Relaxed structures: Si6Ge5Sn

One point defect at a time was put into Si6Ge5Sn: Sn-on-Ge antisite (site 1 of 3); H interstitial. The perfect cell has 24 atoms. Its lattice was held, and the atoms relaxed.

Si6Ge5Sn (P-4m2), relaxed in r2SCAN:
{"group": "P-4m2", "cell": {"a": 3.972, "c": 16.888}, "sites": [["Ge", "1b", 0.5, 0.5, 0], ["Ge", "2g", 0, 0.5, 0.2411], ["Ge", "2g", 0, 0.5, 0.5976], ["Si", "2e", 0, 0, 0.1594], ["Si", "2f", 0.5, 0.5, 0.3224], ["Si", "2g", 0, 0.5, 0.9184], ["Sn", "1d", 0, 0, 0.5]]}

Si6Ge5Sn (P-4m2), relaxed in PBEsol:
{"group": "P-4m2", "cell": {"a": 3.969, "c": 16.835}, "sites": [["Ge", "1b", 0.5, 0.5, 0], ["Ge", "2g", 0, 0.5, 0.2407], ["Ge", "2g", 0, 0.5, 0.5978], ["Si", "2e", 0, 0, 0.1591], ["Si", "2f", 0.5, 0.5, 0.3221], ["Si", "2g", 0, 0.5, 0.9185], ["Sn", "1d", 0, 0, 0.5]]}

Si6Ge5Sn (P-4m2), relaxed in r2SCAN+rVV10:
{"group": "P-4m2", "cell": {"a": 3.962, "c": 16.841}, "sites": [["Ge", "1b", 0.5, 0.5, 0], ["Ge", "2g", 0, 0.5, 0.2411], ["Ge", "2g", 0, 0.5, 0.5975], ["Si", "2e", 0, 0, 0.1595], ["Si", "2f", 0.5, 0.5, 0.3225], ["Si", "2g", 0, 0.5, 0.9184], ["Sn", "1d", 0, 0, 0.5]]}

A neutral Sn-on-Ge antisite (site 1 of 3) in Si6Ge5Sn (P-4m2), 24-atom cell, relaxed in r2SCAN:
{"group": "I-42m", "cell": {"a": 5.617, "c": 33.775}, "sites": [["Ge", "2b", 0, 0, 0.5], ["Ge", "8i", 0.2463, 0.2463, 0.122], ["Ge", "8i", 0.2479, 0.2479, 0.2983], ["Si", "4e", 0, 0, 0.1631], ["Si", "4e", 0, 0, 0.3386], ["Si", "8h", 0, 0.5, 0.0816], ["Si", "8i", 0.2385, 0.2385, 0.4567], ["Sn", "2a", 0, 0, 0], ["Sn", "4d", 0, 0.5, 0.25]]}

A neutral Sn-on-Ge antisite (site 1 of 3) in Si6Ge5Sn (P-4m2), 24-atom cell, relaxed in PBEsol:
{"group": "I-42m", "cell": {"a": 5.613, "c": 33.67}, "sites": [["Ge", "2b", 0, 0, 0.5], ["Ge", "8i", 0.2459, 0.2459, 0.1219], ["Ge", "8i", 0.2473, 0.2473, 0.2983], ["Si", "4e", 0, 0, 0.1631], ["Si", "4e", 0, 0, 0.3389], ["Si", "8h", 0, 0.5, 0.0815], ["Si", "8i", 0.2383, 0.2383, 0.4567], ["Sn", "2a", 0, 0, 0], ["Sn", "4d", 0, 0.5, 0.25]]}

A neutral Sn-on-Ge antisite (site 1 of 3) in Si6Ge5Sn (P-4m2), 24-atom cell, relaxed in r2SCAN+rVV10:
{"group": "I-42m", "cell": {"a": 5.603, "c": 33.682}, "sites": [["Ge", "2b", 0, 0, 0.5], ["Ge", "8i", 0.2461, 0.2461, 0.1221], ["Ge", "8i", 0.2476, 0.2476, 0.2982], ["Si", "4e", 0, 0, 0.1632], ["Si", "4e", 0, 0, 0.3386], ["Si", "8h", 0, 0.5, 0.0817], ["Si", "8i", 0.2384, 0.2384, 0.4567], ["Sn", "2a", 0, 0, 0], ["Sn", "4d", 0, 0.5, 0.25]]}

A neutral H interstitial in Si6Ge5Sn (P-4m2), 24-atom cell, relaxed in r2SCAN:
25
Lattice="-3.9718 3.9718 0 -3.9718 -3.9718 0 3.9718 0 16.8876" pbc="T T T"
Ge -5.949 -1.892 0.038
Ge -1.995 -1.892 0.038
Si -3.972 -1.886 1.42
Si -3.972 2.081 1.381
Si -3.972 0.124 2.712
Si 0 0.079 2.695
Ge -5.969 0.158 4.071
Ge -1.975 0.158 4.071
Si -2.06 -1.822 5.442
Si -1.912 2.15 5.442
H -3.972 0.306 5.781
Ge -3.972 1.71 6.57
Ge -3.972 -1.976 6.886
Sn 0 -0.11 8.473
Sn -3.972 0.007 8.635
Ge -1.935 0.075 10.195
Ge 1.935 0.075 10.195
Si -1.989 -1.906 11.536
Si -1.982 2.066 11.536
Ge 0 -1.915 12.898
Ge 0 2.074 12.895
Si -3.972 0.081 14.268
Si 0 0.086 14.256
Si -1.985 0.091 15.562
Si 1.985 0.091 15.562

A neutral H interstitial in Si6Ge5Sn (P-4m2), 24-atom cell, relaxed in PBEsol:
25
Lattice="-3.9688 3.9688 0 -3.9688 -3.9688 0 3.9688 0 16.8349" pbc="T T T"
Ge -5.943 -1.886 0.041
Ge -1.995 -1.886 0.041
Si -3.969 -1.883 1.423
Si -3.969 2.078 1.378
Si -3.969 0.124 2.71
Si 0 0.076 2.686
Ge -5.967 0.167 4.063
Ge -1.971 0.167 4.063
Si -2.067 -1.812 5.433
Si -1.902 2.157 5.433
H -3.969 0.238 5.706
Ge -3.969 1.666 6.525
Ge -3.969 -1.97 6.886
Sn 0 -0.152 8.42
Sn -3.969 0.025 8.626
Ge -1.914 0.089 10.161
Ge 1.914 0.089 10.161
Si -1.992 -1.891 11.502
Si -1.977 2.078 11.502
Ge 0 -1.91 12.857
Ge 0 2.081 12.861
Si -3.969 0.088 14.23
Si 0 0.09 14.213
Si -1.982 0.096 15.516
Si 1.982 0.096 15.516

A neutral H interstitial in Si6Ge5Sn (P-4m2), 24-atom cell, relaxed in r2SCAN+rVV10:
25
Lattice="-3.9619 3.9619 0 -3.9619 -3.9619 0 3.9619 0 16.8412" pbc="T T T"
Ge -5.934 -1.886 0.038
Ge -1.99 -1.886 0.038
Si -3.962 -1.88 1.418
Si -3.962 2.076 1.378
Si -3.962 0.124 2.708
Si 0 0.078 2.69
Ge -5.955 0.161 4.063
Ge -1.969 0.161 4.063
Si -2.057 -1.813 5.432
Si -1.905 2.148 5.432
H -3.962 0.297 5.756
Ge -3.962 1.7 6.552
Ge -3.962 -1.976 6.874
Sn 0 -0.122 8.445
Sn -3.962 0.006 8.613
Ge -1.927 0.078 10.164
Ge 1.927 0.078 10.164
Si -1.985 -1.899 11.501
Si -1.977 2.063 11.501
Ge 0 -1.91 12.859
Ge 0 2.07 12.857
Si -3.962 0.081 14.228
Si 0 0.086 14.214
Si -1.98 0.092 15.519
Si 1.98 0.092 15.519
